Relaxed structures: ZrTiI4

Sheets with different numbers of (100) layers were taken from layered ZrTiI4, stacked as in the bulk. Indices refer to the conventional cell of the ordered crystal (Cm). Each sheet stands free in vacuum, and its atoms and in-plane lattice relaxed.

ZrTiI4 (Cm), relaxed in rVV10 (our DFT code):
{"group": "Cm", "cell": {"a": 15.008, "b": 3.779, "c": 6.83, "beta": 101.62}, "sites": [["I", "2a", 0.1154, 0.5, 0.82], ["I", "2a", 0.1465, 0, 0.3513], ["I", "2a", 0.354, 0, 0.0427], ["I", "2a", 0.3974, 0.5, 0.5525], ["Ti", "2a", 0.0048, 0.5, 0.3701], ["Zr", "2a", 0.0001, 0, 0.0015]]}

ZrTiI4 (Cm), relaxed in HSE06+D3 (VASP):
{"group": "Cm", "cell": {"a": 15.31, "b": 3.703, "c": 6.731, "beta": 101.64}, "sites": [["I", "2a", 0.1108, 0.5, 0.8187], ["I", "2a", 0.1407, 0, 0.3486], ["I", "2a", 0.36, 0, 0.046], ["I", "2a", 0.4017, 0.5, 0.5537], ["Ti", "2a", 0.0046, 0.5, 0.3689], ["Zr", "2a", 0.0003, 0, 0.0021]]}

A sheet of ZrTiI4 (Cm), 1 layer, relaxed in r2SCAN+D3(BJ) (our DFT code):
6
Lattice="3.7423 0 0 0 6.7743 0 0 0 17.3008" pbc="T T F"
I 1.871 3.433 6.533
I 0 6.726 6.973
Ti 0 3.989 8.586
Zr 1.871 1.513 8.654
I 1.871 5.549 10.13
I 0 2.232 10.779

A sheet of ZrTiI4 (Cm), 1 layer, relaxed in rVV10 (our DFT code):
6
Lattice="3.7697 0 0 0 6.8273 0 0 0 17.3008" pbc="T T F"
I 1.885 3.451 6.497
I 0 6.767 6.947
Ti 0 4.028 8.581
Zr 1.885 1.521 8.658
I 1.885 5.598 10.16
I 0 2.26 10.813

A sheet of ZrTiI4 (Cm), 1 layer, relaxed in HSE06+D3 (VASP):
6
Lattice="3.7057 0 0 0 6.7427 0 0 0 17.3008" pbc="T T F"
I 1.853 3.407 6.543
I 0 6.683 6.984
Ti 0 3.965 8.587
Zr 1.853 1.509 8.653
I 1.853 5.529 10.127
I 0 2.238 10.763

A sheet of ZrTiI4 (Cm), 2 layers, relaxed in r2SCAN+D3(BJ) (our DFT code):
12
Lattice="3.7405 0 0 0 6.7694 0 0 0 24.6501" pbc="T T F"
I 1.87 3.42 6.515
I 0 6.708 6.955
Zr 1.87 1.5 8.633
Ti 0 3.976 8.569
I 1.87 5.535 10.116
I 0 2.218 10.751
I 0 4.948 13.902
I 1.87 1.458 14.349
Zr 0 3.024 16.02
Ti 1.87 5.499 15.954
I 0 0.288 17.499
I 1.87 3.742 18.144

A sheet of ZrTiI4 (Cm), 2 layers, relaxed in rVV10 (our DFT code):
12
Lattice="3.7711 0 0 0 6.8291 0 0 0 24.6501" pbc="T T F"
I 1.886 3.439 6.486
I 0 6.752 6.935
Zr 1.886 1.505 8.642
Ti 0 4.014 8.57
I 1.886 5.586 10.153
I 0 2.241 10.792
I 0 4.99 13.859
I 1.886 1.464 14.315
Ti 1.886 5.558 15.944
Zr 0 3.051 16.017
I 0 0.3 17.521
I 1.886 3.789 18.173

A sheet of ZrTiI4 (Cm), 2 layers, relaxed in HSE06+D3 (VASP):
12
Lattice="3.705 0 0 0 6.7379 0 0 0 24.6501" pbc="T T F"
I 1.852 3.396 6.448
I 0 6.666 6.892
Ti 0 3.957 8.492
Zr 1.852 1.5 8.557
I 1.852 5.52 10.034
I 0 2.229 10.662
I 0 4.91 13.988
I 1.852 1.435 14.435
Ti 1.852 5.466 16.029
Zr 0 3.009 16.095
I 0 0.291 17.571
I 1.852 3.74 18.205

A sheet of ZrTiI4 (Cm), 3 layers, relaxed in r2SCAN+D3(BJ) (our DFT code):
18
Lattice="3.7399 0 0 0 6.7673 0 0 0 31.9994" pbc="T T F"
I 1.87 3.416 6.508
I 0 6.702 6.948
Zr 1.87 1.496 8.626
Ti 0 3.972 8.561
I 1.87 5.531 10.109
I 0 2.214 10.744
I 0 4.937 13.884
I 1.87 1.443 14.332
Ti 1.87 5.488 15.936
Zr 0 3.013 15.999
I 0 0.279 17.484
I 1.87 3.729 18.116
I 1.87 6.45 21.259
I 0 2.96 21.705
Ti 0 0.233 23.311
Zr 1.87 4.526 23.377
I 1.87 1.791 24.856
I 0 5.244 25.501

A sheet of ZrTiI4 (Cm), 3 layers, relaxed in rVV10 (our DFT code):
18
Lattice="3.7718 0 0 0 6.8307 0 0 0 31.9994" pbc="T T F"
I 1.886 3.439 6.484
I 0 6.753 6.93
Zr 1.886 1.504 8.638
Ti 0 4.012 8.568
I 1.886 5.584 10.149
I 0 2.238 10.789
I 0 4.979 13.848
I 1.886 1.447 14.304
Ti 1.886 5.546 15.933
Zr 0 3.037 16.001
I 0 0.288 17.516
I 1.886 3.771 18.151
I 1.886 6.508 21.213
I 0 2.981 21.667
Ti 0 0.243 23.297
Zr 1.886 4.567 23.369
I 1.886 1.814 24.873
I 0 5.303 25.525
